Computed properties of Hf3TiPt6Ni6 (Fmm2)

This crystal was built from Ti2Pt3Ni3 (Pmmm) by replacing 75% of the Ti by Hf in an ordered pattern.

Method
The geometry is from r2SCAN (VASP, 450 eV cutoff) under symmetry constraints. Values from PBEsol (VASP) and the machine-learned potential MACE-MPA-0 follow a separate relaxation.

Computing times, on virtual CPUs of a shared Intel Xeon server
Method | k-points | One run
r2SCAN (VASP) | 6×6×6 | 5.9 min on 16 CPUs
PBEsol (VASP) | 6×6×6 | 2.9 min on 12 CPUs
MACE-MPA-0 | n/a | under 1 s on 1 CPU
One run is the wall time to compute the 16-atom cell from scratch, at fixed geometry with those k-points, plus any analysis of its bands, orbitals and charges, which differs between methods.

The properties listed below are for a state with no moment on Ni. The density of states is a broadened average over interpolated bands, and can be 20% or more from the value at the Fermi level itself. A review of the runs doubts the density of states, as the average over energy may be far from the value at the Fermi level itself, and can even change the other way.

Structure
The crystal is orthorhombic (Fmm2). Its primitive cell in fractional coordinates:
a, b, c = 5.441, 5.441, 8.54 Å; α, β, γ = 108.3°, 108.3°, 90.82°
Ti 0.1206 0.1206 0.2413
Hf 0.6208 0.6208 0.2417
Hf 0.3807 0.3807 0.7614
Hf 0.8769 0.8769 0.7537
Ni 0.7579 0.7579 0.0038
Ni 0.2459 0.2459 0.0038
Ni 0.2461 0.7574 0.0035
Ni 0.7574 0.2461 0.0035
Ni 0.4963 0.0001 0.4963
Ni 0.0001 0.4963 0.4963
Pt 0.0029 0.0029 0.497
Pt 0.4942 0.4942 0.497
Pt 0.1204 0.6204 0.2407
Pt 0.6204 0.1204 0.2407
Pt 0.3798 0.8798 0.7596
Pt 0.8798 0.3798 0.7596

Stability
At 0 K, MACE-MPA-0 finds no imaginary vibration in a supercell of 64 atoms. Its r2SCAN energy of mixing from Ti2Pt3Ni3 and Hf2Pt3Ni3 in the Pmmm structure is +5 meV/atom.

Properties
Property | Method and value
Formation energy (eV/atom) | r2SCAN gives −0.841, PBEsol gives −0.829, MACE-MPA-0 gives −0.805
Volume per atom (Å³) | r2SCAN gives 14.13, PBEsol gives 13.90, MACE-MPA-0 gives 14.45
Bulk modulus (GPa) | MACE-MPA-0 gives 217
Density of states within 0.4 eV of E_F (states/eV per atom) | r2SCAN gives 0.36, PBEsol gives 0.41

It has no band gap in r2SCAN, and the states at the Fermi level are mainly Ni d and Ti d.